Relaxed structures: MoPBr

In MoPBr, every P atom was replaced by N, As or Sb. Each began in the structure of MoPBr, and the atoms and the lattice relaxed within its symmetry.

MoPBr (P-6m2), unstable to distortion according to a learned potential, relaxed in rVV10:
{"group": "P-6m2", "cell": {"a": 3.299, "c": 12.535}, "sites": [["Br", "2h", "1/3", "2/3", 0.349], ["Mo", "1b", 0, 0, 0.5], ["Mo", "1c", "1/3", "2/3", 0], ["P", "2g", 0, 0, 0.125]]}

MoNBr (P-6m2), unstable to distortion according to a learned potential, relaxed in rVV10:
{"group": "P-6m2", "cell": {"a": 3.106, "c": 11.194}, "sites": [["Br", "2h", "1/3", "2/3", 0.3245], ["Mo", "1b", 0, 0, 0.5], ["Mo", "1c", "1/3", "2/3", 0], ["N", "2g", 0, 0, 0.0997]]}

MoAsBr (P-6m2), unstable to distortion according to a learned potential, relaxed in rVV10:
{"group": "P-6m2", "cell": {"a": 3.228, "c": 13.942}, "sites": [["As", "2g", 0, 0, 0.1332], ["Br", "2h", "1/3", "2/3", 0.3609], ["Mo", "1b", 0, 0, 0.5], ["Mo", "1c", "1/3", "2/3", 0]]}

MoAsBr (P-6m2), held on the lattice of MoPBr, relaxed in rVV10:
{"group": "P-6m2", "cell": {"a": 3.3, "c": 12.533}, "sites": [["As", "2g", 0, 0, 0.1379], ["Br", "2h", "1/3", "2/3", 0.3515], ["Mo", "1b", 0, 0, 0.5], ["Mo", "1c", "1/3", "2/3", 0]]}
